Computed properties of Cr4SeTe3 (P4mm)

Cr4SeTe3 was derived from Fe4SeTe3 (P4mm; itself made from FeTe by substitution) by replacing Fe by Cr.

Structure relaxed by PBE+D3(BJ) in the program GPAW. Also run on that structure: LAK (VASP).

Computing times, on virtual CPUs of a shared server
Method | k-points | One run
PBE+D3(BJ) (GPAW) | 11×11×3 | 2 min on 8 CPUs
LAK (VASP) | 11×11×3 | not given
One run is the wall time to compute the 8-atom cell from scratch, at fixed geometry with those k-points, plus any analysis of its bands, orbitals and charges, which differs between methods.

The density of states is a broadened average over interpolated bands, and can be 20% or more from the value at the Fermi level itself. Bulk Cr4SeTe3 was computed with parallel spins. At its relaxed geometry under PBE+D3(BJ), one antiparallel start ends about 15 meV per magnetic atom lower, so the moment, gap and stability given are not the ground state's.

The crystal is tetragonal (P4mm). Its primitive cell in extended XYZ format, in Å:
8
Lattice="3.5686 0 0 0 0 -3.5686 0 12.7102 0" pbc="T T T"
Cr 1.784 0.068 0
Cr 0 0.068 -1.784
Cr 1.784 6.229 0
Cr 0 6.229 -1.784
Se 0 4.588 0
Te 1.784 1.951 -1.784
Te 0 10.898 0
Te 1.784 8.101 -1.784

Formation energy (eV/atom): PBE+D3(BJ) gives −0.019
Spin moment per atom (μB): PBE+D3(BJ) gives 0.17, LAK gives 0.14
Volume per atom (Å³): PBE+D3(BJ) gives 20.23
Density of states at E_F (states/eV per atom): PBE+D3(BJ) gives 0.75, LAK gives 0.42

It has no band gap in PBE+D3(BJ), and the states at the Fermi level are mainly Cr d.